Relaxed structures from a DFT study of Zr on Si's site in Si2ON2 (Cmc21)

They can include metastable forms and reference structures, such as a clean host or a free molecule. Learned potentials proposed many of the starting structures, and made any amorphous part.

A periodic cell (N32O16Si31Zr, charge +1, net moment 1 μB), relaxed in HSE06:
80
Lattice="8.8846 -5.5009 0 -8.8846 -5.5009 0 0 -5.5009 -9.712" pbc="T T T"
Si -1.522 -10.196 -9.711
Si 7.016 -10.184 -9.691
O 4.446 -12.771 -9.517
O -4.505 -12.525 -9.508
O 0.044 -9.883 -9.46
N 1.989 -11.701 -8.973
N 2.574 -9.005 -8.995
N 1.803 -6.349 -8.952
N -2.61 -14.387 -8.927
N 2.333 -14.389 -8.923
N -1.958 -11.683 -8.948
N 6.838 -11.689 -8.92
N -2.418 -8.948 -8.943
O 0.878 -14.207 -8.753
Si 1.573 -11.871 -7.307
Si -1.568 -11.822 -7.275
Si -6.029 -9.137 -7.26
Si -2.868 -9.099 -7.292
Si 2.88 -9.123 -7.304
Si 1.542 -6.407 -7.273
O -4.453 -9.453 -7.196
Si 5.991 -9.055 -7.228
Si -1.62 -6.337 -7.246
O -0.002 -12.113 -7.03
O 4.442 -9.416 -6.98
O -0.05 -6.661 -7.02
N 1.961 -10.364 -6.56
N -2.481 -13.058 -6.507
N 2.494 -13.123 -6.549
N -6.926 -10.395 -6.539
N -1.96 -10.322 -6.504
N 6.934 -10.311 -6.527
N -2.554 -7.581 -6.524
N 2.495 -7.621 -6.545
Si 1.592 -10.193 -4.893
Si -6.033 -7.481 -4.889
Si 2.915 -7.453 -4.891
Si -2.902 -7.421 -4.851
Si -1.562 -4.677 -4.857
Si 1.575 -4.737 -4.873
Si -1.539 -10.152 -4.849
Si 6.052 -7.401 -4.834
O 0.032 -9.807 -4.622
O -4.476 -7.127 -4.593
O 4.476 -7.075 -4.615
O 0.012 -4.4 -4.616
N 1.865 -11.764 -4.192
N 2.592 -8.981 -4.17
N -1.875 -11.673 -4.072
N -6.387 -8.991 -4.133
N -2.489 -8.923 -4.096
N 6.445 -8.911 -4.097
N -1.981 -6.175 -4.103
N 1.949 -6.244 -4.128
Si 2.969 -9.094 -2.504
Si -7.246 -6.361 -2.519
Si 1.555 -6.386 -2.466
Si 2.84 -3.634 -2.46
Si -2.924 -9.043 -2.45
Si -1.576 -6.345 -2.439
Si 7.336 -6.295 -2.4
Si -2.786 -3.578 -2.432
O -4.471 -9.416 -2.196
O 4.529 -9.345 -2.176
O -0.014 -6.731 -2.22
O 0.052 -11.883 -1.987
N 2.084 -10.368 -1.864
N -2.045 -10.308 -1.66
N -6.439 -7.634 -1.707
N -2.535 -7.558 -1.668
N 2.48 -7.627 -1.708
N 6.492 -7.582 -1.656
N 1.935 -4.882 -1.703
N -1.89 -4.831 -1.673
Zr 0.971 -10.297 -0.207
Si 2.865 -7.417 -0.058
Si -2.936 -7.364 -0.004
Si 1.605 -4.712 -0.023
Si -2.85 -1.995 -0.008
Si 2.831 -1.97 -0.024

A periodic cell (N32O16Si31Zr, charge +2), relaxed in DD-RSH-CAM:
80
Lattice="8.8846 -5.5009 0 -8.8846 -5.5009 0 0 -5.5009 -9.712" pbc="T T T"
Si 6.518 -10.262 -9.702
Si -1.508 -10.212 -9.705
O 4.449 -12.829 -9.559
O -4.51 -12.579 -9.542
O 0.057 -9.954 -9.496
N 2.024 -11.71 -8.962
N 2.549 -9.005 -8.985
N 1.825 -6.338 -8.965
N -2.621 -14.373 -8.899
N 2.299 -14.401 -8.922
N -1.98 -11.68 -8.928
N 6.779 -11.681 -8.916
N -2.372 -8.954 -8.917
O 0.871 -14.261 -8.807
Si 1.584 -11.867 -7.304
Si -1.558 -11.809 -7.264
Si -6.03 -9.134 -7.263
Si -2.862 -9.096 -7.276
Si 2.861 -9.109 -7.297
Si 1.544 -6.388 -7.285
O -4.45 -9.384 -7.229
Si 5.977 -9.025 -7.176
Si -1.634 -6.313 -7.228
O 0.007 -12.066 -7.074
O -0.06 -6.568 -7.118
O 4.428 -9.338 -6.999
N 1.992 -10.374 -6.55
N -2.44 -13.051 -6.48
N 2.466 -13.137 -6.54
N -6.895 -10.402 -6.534
N -1.981 -10.327 -6.483
N 6.888 -10.308 -6.507
N -2.515 -7.582 -6.513
N 2.443 -7.623 -6.535
Si 1.604 -10.206 -4.894
Si -6.026 -7.499 -4.89
Si 2.909 -7.462 -4.892
Si 1.588 -4.748 -4.873
Si -1.528 -10.157 -4.841
Si -2.888 -7.418 -4.848
Si 6.058 -7.397 -4.815
Si -1.554 -4.675 -4.847
O 4.478 -7.139 -4.651
O 0.022 -4.46 -4.66
O 0.042 -9.875 -4.641
O -4.464 -7.198 -4.625
N 1.907 -11.764 -4.182
N 2.566 -8.979 -4.157
N -6.397 -8.996 -4.122
N -2.435 -8.905 -4.08
N 6.495 -8.892 -4.08
N -2.003 -6.159 -4.089
N 1.983 -6.24 -4.116
N -1.904 -11.652 -4.033
Si 2.984 -9.085 -2.508
Si -2.907 -8.998 -2.461
Si -7.212 -6.367 -2.523
Si 1.568 -6.383 -2.465
Si 2.854 -3.639 -2.46
Si -1.563 -6.322 -2.437
Si 7.354 -6.294 -2.381
Si -2.769 -3.569 -2.432
O -4.445 -9.361 -2.203
O 4.546 -9.265 -2.217
O -0.004 -6.66 -2.246
O 0.073 -11.784 -1.996
N 2.164 -10.396 -1.84
N -6.461 -7.654 -1.7
N 2.448 -7.649 -1.696
N -2.496 -7.549 -1.651
N 1.994 -4.901 -1.689
N -1.916 -4.831 -1.653
N -2.056 -10.294 -1.607
N 6.541 -7.585 -1.632
Zr 1.001 -10.33 -0.259
Si 2.859 -7.441 -0.056
Si -2.942 -7.335 -0.008
Si 1.62 -4.734 -0.022
Si -2.855 -2.056 -0.006
Si 2.826 -1.987 -0.027

A periodic cell (N32O16Si31Zr, charge +1, net moment 1 μB), relaxed in DD-RSH-CAM:
80
Lattice="8.8846 -5.5009 0 -8.8846 -5.5009 0 0 -5.5009 -9.712" pbc="T T T"
Si -1.536 -10.214 -9.708
Si 6.996 -10.204 -9.691
O 4.452 -12.822 -9.558
O -4.503 -12.604 -9.543
O 0.034 -9.956 -9.5
N 2.022 -11.696 -8.962
N 2.523 -8.992 -8.98
N -2.582 -14.394 -8.917
N 2.337 -14.37 -8.903
N -1.993 -11.686 -8.936
N 6.803 -11.693 -8.908
N -2.395 -8.951 -8.929
N 1.844 -6.329 -8.941
O 0.912 -14.2 -8.752
Si 1.58 -11.861 -7.305
Si -1.567 -11.821 -7.275
Si -6.02 -9.118 -7.251
Si -2.859 -9.096 -7.285
Si 2.864 -9.11 -7.299
Si 1.552 -6.388 -7.271
O -4.446 -9.382 -7.201
Si 5.988 -9.051 -7.227
Si -1.624 -6.33 -7.245
O 0.003 -12.057 -7.075
O -0.045 -6.576 -7.075
O 4.431 -9.339 -7.018
N -2.442 -13.073 -6.498
N 2.463 -13.124 -6.531
N -6.89 -10.391 -6.527
N 1.989 -10.37 -6.545
N -1.989 -10.339 -6.493
N 6.886 -10.325 -6.512
N -2.504 -7.596 -6.508
N 2.454 -7.623 -6.529
Si 1.595 -10.201 -4.888
Si -6.038 -7.484 -4.883
Si 2.91 -7.458 -4.887
Si -1.571 -4.696 -4.855
Si 1.576 -4.74 -4.871
Si -1.542 -10.17 -4.847
Si -2.894 -7.44 -4.847
Si 6.058 -7.421 -4.835
O 0.03 -9.875 -4.653
O 4.48 -7.144 -4.655
O 0.006 -4.474 -4.661
O -4.471 -7.201 -4.632
N 1.901 -11.753 -4.168
N 2.55 -8.966 -4.153
N -1.905 -11.677 -4.063
N -6.432 -8.976 -4.117
N -2.458 -8.928 -4.084
N 6.478 -8.914 -4.086
N -2.012 -6.178 -4.09
N 1.988 -6.229 -4.113
Si 2.958 -9.081 -2.499
Si 1.561 -6.371 -2.462
Si -7.248 -6.344 -2.506
Si 2.832 -3.619 -2.456
Si -2.92 -9.042 -2.448
Si -1.581 -6.339 -2.436
Si 7.328 -6.295 -2.396
Si -2.787 -3.573 -2.432
O -0.012 -6.655 -2.255
O -4.477 -9.34 -2.235
O 4.524 -9.274 -2.227
O 0.046 -11.827 -2.012
N 2.112 -10.367 -1.845
N -6.477 -7.635 -1.695
N -2.494 -7.576 -1.655
N 2.446 -7.629 -1.691
N 1.969 -4.884 -1.687
N -1.938 -4.843 -1.658
N -2.094 -10.33 -1.65
N 6.524 -7.596 -1.641
Zr 1.016 -10.281 -0.203
Si 2.874 -7.421 -0.052
Si -2.93 -7.386 -0.004
Si 1.602 -4.723 -0.018
Si -2.846 -2.01 -0.003
Si 2.824 -1.978 -0.023

A periodic cell (N32O16Si31Zr), relaxed in DD-RSH-CAM:
80
Lattice="8.8846 -5.5009 0 -8.8846 -5.5009 0 0 -5.5009 -9.712" pbc="T T T"
Si -1.578 -10.207 -9.697
Si 7.063 -10.125 -9.676
O -4.539 -12.544 -9.581
O 4.528 -12.521 -9.641
O 0.004 -9.97 -9.482
O -0.361 -15.072 -9.391
N 1.998 -11.712 -8.951
N 2.508 -9.001 -8.962
N -2.024 -11.693 -8.938
N 6.911 -11.667 -8.926
N -2.458 -8.929 -8.933
N 6.096 -8.928 -8.938
N -6.135 -8.831 -8.867
N 1.87 -6.329 -8.925
Si 1.581 -11.872 -7.293
Si -1.567 -11.845 -7.288
Si -2.806 -9.075 -7.253
Si 2.83 -9.107 -7.277
Si 1.565 -6.358 -7.268
Si -1.582 -6.292 -7.266
Si -5.903 -9.073 -7.225
Si 5.924 -9.058 -7.243
O 0.003 -12.168 -7.125
O -0.015 -6.537 -6.999
O -4.354 -9.377 -6.928
O 4.38 -9.355 -6.926
N -2.482 -13.071 -6.512
N 2.495 -13.097 -6.509
N 1.927 -10.361 -6.542
N -6.862 -10.349 -6.546
N -1.896 -10.331 -6.516
N 6.864 -10.308 -6.518
N -2.444 -7.569 -6.506
N 2.441 -7.611 -6.52
Si 1.586 -10.214 -4.871
Si -6.012 -7.479 -4.862
Si 2.892 -7.455 -4.883
Si -1.575 -4.685 -4.866
Si 1.584 -4.727 -4.88
Si -1.543 -10.179 -4.843
Si -2.864 -7.434 -4.849
Si 6.039 -7.422 -4.844
O 0.009 -4.466 -4.694
O 0.026 -9.906 -4.604
O -4.442 -7.2 -4.628
O 4.46 -7.162 -4.648
N 1.934 -11.751 -4.166
N 2.531 -8.961 -4.154
N -1.959 -11.668 -4.077
N -6.43 -8.974 -4.108
N -2.444 -8.924 -4.087
N 6.48 -8.907 -4.087
N -2.001 -6.165 -4.081
N 1.985 -6.221 -4.097
Si 2.954 -9.095 -2.511
Si -7.292 -6.375 -2.506
Si -2.906 -9.068 -2.44
Si 1.564 -6.389 -2.436
Si -1.589 -6.345 -2.422
Si 7.314 -6.293 -2.409
Si -2.785 -3.565 -2.428
Si 2.829 -3.626 -2.445
O -4.477 -9.341 -2.255
O 0.015 -11.965 -2.181
O 4.521 -9.276 -2.246
O -0.014 -6.652 -2.244
N 2.111 -10.401 -1.886
N -6.499 -7.654 -1.684
N -2.507 -7.583 -1.653
N 1.97 -4.898 -1.668
N -1.951 -4.845 -1.651
N -2.086 -10.342 -1.644
N 2.434 -7.668 -1.642
N 6.53 -7.603 -1.646
Zr 1.445 -10.044 -0.046
Si -2.978 -7.404 -0.001
Si 2.974 -7.389 -0.006
Si 1.58 -4.733 -0.002
Si 2.805 -1.987 -0.02
Si -2.807 -1.931 -0.006

A periodic cell (N32O16Si31Zr, charge -1, net moment 1 μB), relaxed in DD-RSH-CAM:
80
Lattice="8.8846 -5.5009 0 -8.8846 -5.5009 0 0 -5.5009 -9.712" pbc="T T T"
O -0.466 -14.798 -9.687
Si 3.014 -12.885 -9.698
Si -1.574 -10.202 -9.7
Si 1.593 -10.232 -9.694
Zr 1.342 -15.474 -9.595
O -4.529 -12.543 -9.599
O 4.565 -12.446 -9.608
O 0.008 -9.967 -9.475
N 6.994 -11.635 -8.955
N -2.02 -11.693 -8.944
N 2.007 -11.711 -8.935
N 2.537 -9.019 -8.946
N -2.45 -8.912 -8.935
N 6.05 -8.94 -8.937
N 1.878 -6.385 -8.899
N -6.027 -8.805 -8.839
Si 1.589 -11.868 -7.278
Si -1.565 -11.843 -7.294
Si -2.798 -9.059 -7.254
Si 2.826 -9.101 -7.254
Si 1.574 -6.357 -7.278
Si -1.551 -6.272 -7.276
Si -5.871 -9.052 -7.21
Si 5.911 -9.06 -7.248
O 0.005 -12.171 -7.122
O -4.329 -9.366 -6.863
O 4.378 -9.362 -6.889
O -0.005 -6.546 -6.937
N -2.492 -13.067 -6.521
N 2.494 -13.086 -6.479
N 1.925 -10.36 -6.515
N -6.851 -10.334 -6.544
N -1.883 -10.323 -6.531
N 6.877 -10.295 -6.526
N 2.435 -7.614 -6.489
N -2.445 -7.542 -6.525
Si -1.549 -10.183 -4.853
Si 2.875 -7.462 -4.854
Si -2.868 -7.425 -4.863
Si 6.024 -7.429 -4.853
Si -1.572 -4.682 -4.866
Si 1.588 -4.717 -4.881
Si 1.585 -10.21 -4.836
Si -6.024 -7.458 -4.832
O 0.009 -4.454 -4.696
O 0.014 -9.915 -4.603
O -4.443 -7.189 -4.625
O 4.451 -7.173 -4.644
N -1.98 -11.671 -4.1
N 1.938 -11.734 -4.124
N -6.445 -8.96 -4.096
N 2.502 -8.951 -4.108
N -2.455 -8.922 -4.109
N 6.464 -8.915 -4.089
N -1.993 -6.167 -4.086
N 1.989 -6.203 -4.087
Si -2.93 -9.07 -2.465
Si 2.904 -9.111 -2.441
Si -1.579 -6.352 -2.422
Si 1.585 -6.375 -2.42
Si -7.311 -6.337 -2.445
Si 7.287 -6.305 -2.43
Si -2.818 -3.578 -2.426
Si 2.802 -3.603 -2.432
O -4.501 -9.312 -2.275
O -0.023 -12.011 -2.225
O 4.496 -9.312 -2.243
O -0.002 -6.64 -2.246
N 2.052 -10.387 -1.818
N -2.173 -10.377 -1.678
N -6.516 -7.648 -1.664
N -2.507 -7.591 -1.666
N 6.504 -7.613 -1.657
N 1.963 -4.881 -1.653
N -1.954 -4.849 -1.654
N 2.495 -7.612 -1.637
Si -2.978 -7.409 -0.009
Si 7.052 -4.579 -0.02
Si 2.804 -1.981 -0.005
Si -2.785 -1.9 -0.01

A periodic cell (N32O16Si31Zr, charge -2), relaxed in DD-RSH-CAM:
80
Lattice="8.8846 -5.5009 0 -8.8846 -5.5009 0 0 -5.5009 -9.712" pbc="T T T"
Si -1.386 -15.552 -9.656
Si -2.896 -12.978 -9.688
Si 2.909 -12.921 -9.707
O 4.465 -12.604 -9.654
Si -1.598 -10.213 -9.683
Si 1.573 -10.209 -9.704
Si -2.845 -7.418 -9.684
Si 2.828 -7.434 -9.699
O -4.472 -12.664 -9.506
O -0.011 -9.949 -9.501
N 2.483 -8.976 -8.955
N -2.005 -11.703 -8.922
N 1.992 -11.684 -8.941
N 6.802 -11.686 -8.878
N -2.491 -8.957 -8.92
N 6.315 -8.956 -8.902
N 1.905 -6.277 -8.936
N 2.608 -14.321 -8.842
Si -1.568 -11.864 -7.274
Si 1.593 -11.861 -7.284
Si 2.848 -9.087 -7.285
Si 5.986 -9.103 -7.262
Si -1.59 -6.325 -7.29
Si 1.545 -6.346 -7.317
Si -5.959 -9.084 -7.241
Si -2.835 -9.093 -7.244
O 0.013 -12.14 -7.088
O -4.397 -9.381 -6.951
O 4.411 -9.342 -6.993
O -0.022 -6.6 -6.985
N -2.45 -13.108 -6.49
N 2.487 -13.097 -6.492
N -6.895 -10.351 -6.522
N -1.939 -10.363 -6.496
N 1.963 -10.355 -6.529
N 6.866 -10.353 -6.478
N -2.434 -7.612 -6.474
N 2.443 -7.598 -6.522
Si 1.598 -10.223 -4.859
Si -6.007 -7.49 -4.851
Si 2.884 -7.454 -4.885
Si 1.577 -4.731 -4.864
Si -1.553 -10.215 -4.826
Si -2.852 -7.476 -4.827
Si 6.043 -7.453 -4.833
Si -1.583 -4.719 -4.839
O 4.461 -7.177 -4.659
O 0.026 -9.946 -4.629
O -4.433 -7.234 -4.622
O 0.001 -4.474 -4.65
N 1.965 -11.751 -4.152
N -1.963 -11.703 -4.06
N -6.43 -8.978 -4.087
N -2.436 -8.961 -4.059
N 2.517 -8.954 -4.146
N 6.458 -8.941 -4.063
N -2.01 -6.195 -4.061
N 1.996 -6.217 -4.085
Si 2.903 -9.103 -2.483
Si -7.278 -6.379 -2.482
Si -2.859 -9.125 -2.388
Si -1.61 -6.362 -2.4
Si 1.56 -6.37 -2.426
Si 7.322 -6.323 -2.376
Si -2.822 -3.577 -2.401
Si 2.867 -3.621 -2.422
O -4.448 -9.401 -2.252
O -0.022 -6.572 -2.274
O 0.025 -12.098 -2.232
O 4.481 -9.296 -2.246
N 2.042 -10.392 -1.886
N -6.424 -7.635 -1.674
N -2.546 -7.587 -1.663
N 2.421 -7.645 -1.654
N 1.975 -4.878 -1.656
N -2.015 -10.38 -1.622
N 6.5 -7.623 -1.624
N -1.994 -4.864 -1.631
O -0.344 -8.743 -0.471
Zr 1.158 -9.89 -0.115

A periodic cell (N32O16Si31Zr, charge -3, net moment 1 μB), relaxed in DD-RSH-CAM:
80
Lattice="8.8846 -5.5009 0 -8.8846 -5.5009 0 0 -5.5009 -9.712" pbc="T T T"
Si -2.941 -12.887 -9.71
Si -1.548 -10.157 -9.686
Si 1.626 -10.187 -9.698
Si 7.153 -10.1 -9.681
O -4.503 -12.541 -9.62
O 4.539 -12.521 -9.594
O 0.039 -9.935 -9.46
O -0.295 -15.088 -9.302
N 2.698 -14.346 -8.929
N 2.038 -11.665 -8.933
N -2.002 -11.649 -8.928
N 6.913 -11.625 -8.88
N -2.424 -8.882 -8.92
N 2.536 -8.946 -8.949
N 6.162 -8.885 -8.918
N 1.919 -6.286 -8.9
Si -1.547 -11.788 -7.274
Si 1.623 -11.819 -7.278
Si -5.939 -9.053 -7.309
Si -2.811 -9.025 -7.254
Si 2.861 -9.049 -7.264
Si 1.593 -6.305 -7.281
Si 5.975 -9.008 -7.237
Si -1.55 -6.248 -7.249
O 0.032 -12.066 -7.112
O -4.367 -9.307 -6.974
O 0.01 -6.506 -6.971
O 4.422 -9.281 -6.928
N 2.497 -13.079 -6.513
N -2.431 -13.026 -6.491
N -6.82 -10.323 -6.524
N -1.917 -10.286 -6.506
N 2.013 -10.332 -6.501
N 6.881 -10.271 -6.49
N 2.452 -7.574 -6.479
N -2.413 -7.534 -6.484
Si -5.995 -7.441 -4.861
Si 1.628 -4.704 -4.878
Si 1.639 -10.19 -4.809
Si -1.509 -10.142 -4.828
Si 2.93 -7.451 -4.833
Si -2.832 -7.409 -4.826
Si 6.104 -7.357 -4.806
Si -1.545 -4.642 -4.844
O 0.066 -9.835 -4.711
O -4.415 -7.176 -4.653
O 4.506 -7.124 -4.661
O 0.046 -4.494 -4.71
N 1.982 -11.721 -4.114
N -1.909 -11.598 -4.06
N -6.405 -8.94 -4.103
N -2.4 -8.884 -4.058
N 2.569 -8.945 -4.083
N 6.514 -8.867 -4.083
N 2.037 -6.183 -4.08
N -1.983 -6.128 -4.062
O -0.093 -2.123 -2.955
Si -7.668 -6.741 -2.623
Si 2.995 -9.176 -2.371
Si -2.858 -9.087 -2.397
Si -1.555 -6.309 -2.405
Si 1.618 -6.349 -2.42
Si 7.685 -6.343 -2.412
Si 2.851 -3.593 -2.432
Si -2.686 -3.462 -2.4
O -4.456 -9.263 -2.283
O 0.025 -6.608 -2.258
O 4.623 -9.121 -2.247
N 0.273 -11.036 -1.942
N -6.528 -7.659 -1.678
N 2.511 -7.559 -1.652
N 1.987 -4.853 -1.657
N -2.147 -10.362 -1.591
N -2.454 -7.556 -1.642
N 6.65 -7.533 -1.59
N -1.909 -4.808 -1.638
Zr 1.453 -10.131 -0.449
Si 2.974 -7.399 -0.002
Si -2.782 -1.863 -0.005
Si 2.803 -1.893 -0.042

A periodic cell (N32O16Si31Zr, charge -4), relaxed in DD-RSH-CAM:
80
Lattice="8.8846 -5.5009 0 -8.8846 -5.5009 0 0 -5.5009 -9.712" pbc="T T T"
Si 2.939 -12.924 -9.673
Si 1.632 -10.218 -9.67
Si 7.149 -10.116 -9.671
O 4.512 -12.543 -9.576
O -4.48 -12.545 -9.497
O 0.037 -9.937 -9.47
O -0.274 -15.148 -9.371
N -1.984 -11.664 -8.971
N -2.441 -8.882 -8.973
N 2.676 -14.4 -8.935
N 1.992 -11.711 -8.913
N 6.893 -11.639 -8.906
N 2.545 -8.996 -8.903
N 6.183 -8.901 -8.928
N 1.92 -6.303 -8.937
Si -1.571 -11.798 -7.302
Si -5.994 -9.067 -7.304
Si -2.861 -9.022 -7.312
Si -1.552 -6.273 -7.275
Si 1.611 -6.348 -7.302
Si 1.603 -11.791 -7.218
Si 2.818 -9.149 -7.188
Si 5.957 -9.024 -7.24
O -0.008 -12.073 -7.113
O -4.408 -9.267 -7.001
O 0.01 -6.527 -7.021
O 4.425 -9.3 -6.921
N -2.044 -10.319 -6.568
N 2.417 -13.128 -6.483
N -2.451 -13.04 -6.51
N -6.822 -10.37 -6.523
N 6.899 -10.284 -6.512
N -2.421 -7.551 -6.512
N 2.449 -7.608 -6.469
N 2.027 -10.393 -6.448
O -0.015 -9.712 -5.094
Si -1.542 -10.12 -4.931
Si -2.855 -7.42 -4.855
Si -1.528 -4.658 -4.864
Si 1.653 -4.74 -4.87
Si -6.033 -7.456 -4.835
Si 2.894 -7.513 -4.817
Si 6.105 -7.364 -4.82
O -4.43 -7.2 -4.681
O 0.061 -4.502 -4.699
O 4.498 -7.192 -4.636
Si 1.288 -10.21 -4.248
N -1.83 -11.607 -4.123
N -6.369 -8.998 -4.096
N -2.42 -8.898 -4.087
N 6.585 -8.852 -4.096
N 2.032 -6.216 -4.063
N -1.993 -6.139 -4.086
N 1.989 -11.785 -4.021
N 2.479 -8.944 -3.996
N 0.383 -10.418 -2.69
Si -1.09 -11.609 -2.487
Si -2.839 -9.105 -2.428
Si 3.017 -9.14 -2.353
Si 1.602 -6.373 -2.405
Si -1.576 -6.307 -2.422
Si 2.906 -3.665 -2.428
Si -2.679 -3.424 -2.42
O -4.398 -9.466 -2.308
O 4.636 -9.176 -2.305
O -0.001 -6.62 -2.259
Si -7.347 -6.428 -2.31
O 0.068 -1.742 -2.191
N -2.502 -7.558 -1.667
N 6.559 -7.456 -1.684
N -1.901 -4.792 -1.667
N -2.043 -10.344 -1.605
N -6.303 -7.744 -1.645
N 2.486 -7.579 -1.613
N 1.989 -4.889 -1.638
Zr 1.456 -10.135 -0.534
Si -2.807 -1.862 -0.079
Si -2.941 -7.394 -0.001
Si -1.539 -4.657 0.001
Si 2.839 -1.972 0.001

A periodic cell (N32O16Si31Zr, charge +1, net moment 1 μB), relaxed in DD-RSH-CAM:
80
Lattice="8.8846 -5.5009 0 -8.8846 -5.5009 0 0 -5.5009 -9.712" pbc="T T T"
Si -1.57 -10.203 -9.708
O -4.535 -12.632 -9.552
O 4.522 -12.53 -9.63
O 0 -9.969 -9.488
O -0.445 -15.006 -9.323
N 2 -11.703 -8.952
N 2.472 -8.989 -8.969
N 2.719 -14.328 -8.868
N -2.013 -11.7 -8.939
N 6.904 -11.698 -8.93
N -2.468 -8.95 -8.937
N 6.16 -8.913 -8.929
N 1.881 -6.295 -8.931
Si 1.591 -11.866 -7.292
Si -1.554 -11.839 -7.28
Si -2.816 -9.086 -7.255
Si 2.816 -9.101 -7.295
Si 1.579 -6.351 -7.268
Si -1.57 -6.318 -7.262
Si -5.911 -9.069 -7.225
Si 5.95 -9.07 -7.154
O 0.01 -12.162 -7.126
O 4.398 -9.373 -7.06
O -0.005 -6.551 -7.019
O -4.363 -9.385 -6.942
N -2.464 -13.077 -6.503
N 2.502 -13.09 -6.507
N 1.944 -10.357 -6.539
N -6.869 -10.342 -6.544
N -1.903 -10.338 -6.517
N 6.886 -10.324 -6.51
N -2.445 -7.579 -6.51
N 2.464 -7.605 -6.528
Si 1.59 -10.207 -4.869
Si -6.006 -7.468 -4.859
Si 2.896 -7.452 -4.882
Si -2.864 -7.439 -4.852
Si 1.597 -4.719 -4.875
Si -1.536 -10.181 -4.846
Si 6.044 -7.423 -4.83
Si -1.551 -4.694 -4.849
O 4.468 -7.164 -4.657
O 0.022 -4.454 -4.676
O 0.028 -9.9 -4.612
O -4.435 -7.188 -4.623
N 1.937 -11.741 -4.159
N 2.534 -8.956 -4.152
N -1.946 -11.675 -4.082
N -6.414 -8.967 -4.106
N -2.45 -8.933 -4.09
N 6.47 -8.923 -4.093
N -1.982 -6.178 -4.089
N 1.993 -6.216 -4.1
Si -2.913 -9.074 -2.454
Si 2.943 -9.092 -2.505
Si -7.299 -6.362 -2.503
Si 1.574 -6.382 -2.44
Si -1.568 -6.349 -2.437
Si 7.314 -6.324 -2.422
Si -2.803 -3.586 -2.434
Si 2.829 -3.617 -2.443
O 0.008 -11.972 -2.165
O -4.475 -9.335 -2.221
O 4.508 -9.302 -2.237
O -0.003 -6.658 -2.238
N 2.071 -10.379 -1.868
N -2.097 -10.363 -1.657
N -6.493 -7.637 -1.687
N -2.498 -7.586 -1.664
N 6.518 -7.622 -1.654
N -1.962 -4.863 -1.654
N 1.969 -4.889 -1.673
N 2.438 -7.659 -1.642
Si -2.978 -7.322 -0.055
Zr 1.396 -10.012 -0.034
Si 2.965 -7.386 -0.007
Si 1.573 -4.734 -0.01
Si 7.088 -4.718 -0.009
Si -2.826 -1.965 -0.015
Si 2.775 -1.984 -0.024
